Relaxed structures: Y3InC

The amount of N in Y3InC was varied, by putting it in place of one C atom in cells of 40 and 20 atoms. In each cell the atoms and the lattice relaxed.

Y3InC (Pm-3m), relaxed in WC (ABINIT):
{"group": "Pm-3m", "cell": {"a": 4.869}, "sites": [["C", "1b", 0.5, 0.5, 0.5], ["In", "1a", 0, 0, 0], ["Y", "3c", 0, 0.5, 0.5]]}

N substituting for C in Y3InC (Pm-3m), 12.5% N, relaxed in r2SCAN (VASP):
{"group": "Pm-3m", "cell": {"a": 9.81}, "sites": [["C", "1b", 0.5, 0.5, 0.5], ["C", "3c", 0, 0.5, 0.5], ["C", "3d", 0, 0, 0.5], ["In", "8g", 0.2491, 0.2491, 0.2491], ["N", "1a", 0, 0, 0], ["Y", "6e", 0, 0, 0.2495], ["Y", "6f", 0.2497, 0.5, 0.5], ["Y", "12h", 0, 0.2498, 0.5]]}

N substituting for C in Y3InC (Pm-3m), 12.5% N, relaxed in PBEsol (Quantum ESPRESSO):
{"group": "Pm-3m", "cell": {"a": 9.706}, "sites": [["C", "1b", 0.5, 0.5, 0.5], ["C", "3c", 0, 0.5, 0.5], ["C", "3d", 0, 0, 0.5], ["In", "8g", 0.2492, 0.2492, 0.2492], ["N", "1a", 0, 0, 0], ["Y", "6e", 0, 0, 0.2492], ["Y", "6f", 0.2497, 0.5, 0.5], ["Y", "12h", 0, 0.2498, 0.5]]}

N substituting for C in Y3InC (Pm-3m), 25% N, relaxed in r2SCAN (VASP):
{"group": "Im-3m", "cell": {"a": 9.784}, "sites": [["C", "6b", 0, 0, 0.5], ["In", "8c", 0.25, 0.25, 0.25], ["N", "2a", 0, 0, 0], ["Y", "12d", 0, 0.25, 0.5], ["Y", "12e", 0, 0, 0.2498]]}

N substituting for C in Y3InC (Pm-3m), 25% N, relaxed in PBEsol (Quantum ESPRESSO):
{"group": "Im-3m", "cell": {"a": 9.679}, "sites": [["C", "6b", 0, 0, 0.5], ["In", "8c", 0.25, 0.25, 0.25], ["N", "2a", 0, 0, 0], ["Y", "12d", 0, 0.25, 0.5], ["Y", "12e", 0, 0, 0.2495]]}

N substituting for C in Y3InC (Pm-3m), 25% N, relaxed in WC (ABINIT):
{"group": "Im-3m", "cell": {"a": 9.686}, "sites": [["C", "6b", 0, 0, 0.5], ["In", "8c", 0.25, 0.25, 0.25], ["N", "2a", 0, 0, 0], ["Y", "12d", 0, 0.25, 0.5], ["Y", "12e", 0, 0, 0.2495]]}
